Crystal record: K2NaAsBr2Cl4 (I4/mmm)

This crystal was built from Cs2NaAsBr6 (Fm-3m) by replacing 66.7% of the Br by Cl in an ordered pattern, then replacing Cs by K.

How was it computed?
The geometry is from r2SCAN (our DFT code, 500 eV cutoff) under symmetry constraints. Values from the hybrid HSE06 (VASP) and PBEsol (our DFT code) follow a separate relaxation.

Computing times, on virtual CPUs of a shared AMD EPYC server
Method | k-points | One run
r2SCAN (our DFT code) | 4×4×4 | 28 s on 1 CPU
PBEsol (our DFT code) | 4×4×4 | 20 s on 1 CPU
r2SCAN+rVV10 (our DFT code) | 4×4×4 | 16 s on 1 CPU
MS-B86bl (VASP) | 4×4×4 | not given
DD-r2SCANH (VASP) | 2×2×2 | not given
HSE06 (VASP) | 2×2×2 | not given
One run is the wall time to compute the 10-atom cell from scratch, at fixed geometry with those k-points, plus any analysis of its bands, orbitals and charges, which differs between methods. One run of DD-r2SCANH (VASP) leaves out the run for its permittivity. Semilocal runs correct the energies, forces and stresses of HSE06 (VASP) for a coarse k-mesh, and a single run's time leaves them out.

A machine-learned potential finds that this structure, once disturbed, distorts and gains at least 28 meV per atom. The formation energy's elemental references include the Br2 molecule. The HSE06 k-mesh is coarse, which can put its gap about 0.05 eV off.

Where are the atoms?
Tetragonal, I4/mmm (No. 139), with a = 7.299 Å, c = 10.970 Å
Na 2a (0, 0, 0)
As 2b (0, 0, 1/2)
Cl 8h (0.260, 0.260, 0)
Br 4e (0, 0, 0.2591)
K 4d (0, 1/2, 1/4)

What is known of its stability?
At 0 K, r2SCAN finds it unstable, with imaginary vibration at the zone centre (down to 63i cm⁻¹).

What does the calculation predict?
Band gap (eV): r2SCAN gives 3.11, HSE06 gives 3.65, PBEsol gives 2.78
Formation energy (eV/atom): r2SCAN gives −1.544, HSE06 gives −1.394, PBEsol gives −1.398
Volume per atom (Å³): r2SCAN gives 29.22, HSE06 gives 29.71, PBEsol gives 28.78
Harmonic-mean electron mass (m_e): r2SCAN gives 0.543, HSE06 gives 0.507, PBEsol gives 0.486
Long-wavelength refractive index: r2SCAN gives 1.78, PBEsol gives 1.84

In r2SCAN the gap is indirect; the valence edge is mainly Br p and Cl p. The hybrid DD-r2SCANH in the program VASP disagrees on the band gap, giving 4.87 eV.